Relaxed structures: Ca3N2

In Ca3N2, a fraction x of the Ca atoms was replaced by Mg. Every composition used one cell of 10 atoms with 6 of these sites, and the atoms and the lattice relaxed.

Ca3N2 (R-3c), relaxed in r2SCAN+D4 (our DFT code):
{"group": "R-3c", "cell": {"a": 6.147, "c": 16.457}, "sites": [["Ca", "18e", 0, 0.2991, 0.75], ["N", "12c", 0, 0, 0.1459]]}

Ca3N2 (R-3c), relaxed in LDA (CP2K):
{"group": "R-3c", "cell": {"a": 6.074, "c": 16.348}, "sites": [["Ca", "18e", 0, 0.2999, 0.75], ["N", "12c", 0, 0, 0.147]]}

Ca2MgN2 (Cc), relaxed in r2SCAN (our DFT code) (doubtful: the result may have an error that comes from the set-up or the analysis):
{"group": "Cc", "cell": {"a": 10.496, "b": 5.823, "c": 6.23, "beta": 122.18}, "sites": [["Ca", "4a", 0.0084, 0.0498, 0.2564], ["Ca", "4a", 0.3519, 0.0989, 0.2446], ["Mg", "4a", 0.166, 0.428, 0.7876], ["N", "4a", 0.1037, 0.282, 0.0541], ["N", "4a", 0.3701, 0.2736, 0.9074]]}

Ca2MgN2 (Cc), relaxed in PBEsol (our DFT code) (doubtful: the result may have an error that comes from the set-up or the analysis):
{"group": "Cc", "cell": {"a": 10.359, "b": 5.826, "c": 6.25, "beta": 122.83}, "sites": [["Ca", "4a", 0.0074, 0.0512, 0.2561], ["Ca", "4a", 0.3516, 0.098, 0.2446], ["Mg", "4a", 0.1624, 0.4221, 0.7781], ["N", "4a", 0.1035, 0.2792, 0.0552], ["N", "4a", 0.3751, 0.2692, 0.916]]}

Ca2MgN2 (Cc), relaxed in r2SCAN+D4 (our DFT code) (doubtful: the result may have an error that comes from the set-up or the analysis):
{"group": "Cc", "cell": {"a": 10.464, "b": 5.814, "c": 6.215, "beta": 122.29}, "sites": [["Ca", "4a", 0.0085, 0.05, 0.2566], ["Ca", "4a", 0.3519, 0.099, 0.2446], ["Mg", "4a", 0.1655, 0.4275, 0.7869], ["N", "4a", 0.1038, 0.2819, 0.0545], ["N", "4a", 0.3702, 0.2731, 0.9074]]}

Ca2MgN2 (Cc), relaxed in LDA (CP2K) (doubtful: the result may have an error that comes from the set-up or the analysis):
{"group": "Cc", "cell": {"a": 10.243, "b": 5.828, "c": 6.258, "beta": 123.42}, "sites": [["Ca", "4a", 0.0059, 0.0521, 0.2552], ["Ca", "4a", 0.3513, 0.0972, 0.2442], ["Mg", "4a", 0.1589, 0.417, 0.7702], ["N", "4a", 0.1038, 0.2771, 0.057], ["N", "4a", 0.3801, 0.2652, 0.9233]]}

Ca3Mg3N4 (C2), unstable to distortion according to a learned potential, relaxed in PBEsol (our DFT code):
{"group": "C2", "cell": {"a": 9.963, "b": 5.815, "c": 6.175, "beta": 123.46}, "sites": [["Ca", "2b", 0, 0.9522, 0.5], ["Ca", "4c", 0.1495, 0.6102, 0.9915], ["Mg", "2a", 0, 0.0702, 0], ["Mg", "4c", 0.1494, 0.3959, 0.4822], ["N", "4c", 0.0869, 0.2452, 0.8089], ["N", "4c", 0.1235, 0.7375, 0.3298]]}

Ca3Mg3N4 (C2), unstable to distortion according to a learned potential, relaxed in r2SCAN+D4 (our DFT code):
{"group": "C2", "cell": {"a": 9.974, "b": 5.826, "c": 6.189, "beta": 123.59}, "sites": [["Ca", "2b", 0, 0.9527, 0.5], ["Ca", "4c", 0.1493, 0.6113, 0.9911], ["Mg", "2a", 0, 0.072, 0], ["Mg", "4c", 0.149, 0.3954, 0.4796], ["N", "4c", 0.0857, 0.245, 0.8106], ["N", "4c", 0.1257, 0.736, 0.3334]]}

Ca3Mg3N4 (C2), unstable to distortion according to a learned potential, relaxed in LDA (CP2K):
{"group": "C2", "cell": {"a": 9.939, "b": 5.779, "c": 6.148, "beta": 123.54}, "sites": [["Ca", "2b", 0, 0.952, 0.5], ["Ca", "4c", 0.1499, 0.6094, 0.992], ["Mg", "2a", 0, 0.0641, 0], ["Mg", "4c", 0.1495, 0.3964, 0.4822], ["N", "4c", 0.0875, 0.2454, 0.8087], ["N", "4c", 0.1216, 0.7407, 0.3263]]}

CaMg5N4 (C2), relaxed in PBEsol (our DFT code):
{"group": "C2", "cell": {"a": 9.476, "b": 5.578, "c": 6.002, "beta": 125.61}, "sites": [["Ca", "2a", 0, 0.4437, 0], ["Mg", "2b", 0, 0.5565, 0.5], ["Mg", "4c", 0.1476, 0.9019, 0.9926], ["Mg", "4c", 0.1476, 0.1022, 0.5021], ["N", "4c", 0.1064, 0.7602, 0.3279], ["N", "4c", 0.1129, 0.2356, 0.8048]]}

CaMg5N4 (C2), relaxed in r2SCAN+D4 (our DFT code):
{"group": "C2", "cell": {"a": 9.452, "b": 5.574, "c": 6.0, "beta": 125.93}, "sites": [["Ca", "2b", 0, 0.9437, 0.5], ["Mg", "2a", 0, 0.0561, 0], ["Mg", "4c", 0.1467, 0.4013, 0.4906], ["Mg", "4c", 0.1471, 0.6033, 0.0022], ["N", "4c", 0.1071, 0.261, 0.8313], ["N", "4c", 0.1143, 0.7345, 0.306]]}

CaMg5N4 (C2), relaxed in LDA (CP2K):
{"group": "C2", "cell": {"a": 9.453, "b": 5.548, "c": 5.972, "beta": 125.42}, "sites": [["Ca", "2b", 0, 0.9437, 0.5], ["Mg", "2a", 0, 0.056, 0], ["Mg", "4c", 0.148, 0.4019, 0.4936], ["Mg", "4c", 0.1486, 0.6018, 0.0032], ["N", "4c", 0.1061, 0.2602, 0.8266], ["N", "4c", 0.1124, 0.7362, 0.3039]]}

Mg3N2 (R-3c), relaxed in r2SCAN+D4 (our DFT code):
{"group": "R-3c", "cell": {"a": 5.373, "c": 14.228}, "sites": [["Mg", "18e", 0, 0.2988, 0.25], ["N", "12c", 0, 0, 0.1448]]}

Mg3N2 (R-3c), relaxed in LDA (CP2K):
{"group": "R-3c", "cell": {"a": 5.374, "c": 14.281}, "sites": [["Mg", "18e", 0, 0.3005, 0.75], ["N", "12c", 0, 0, 0.1455]]}
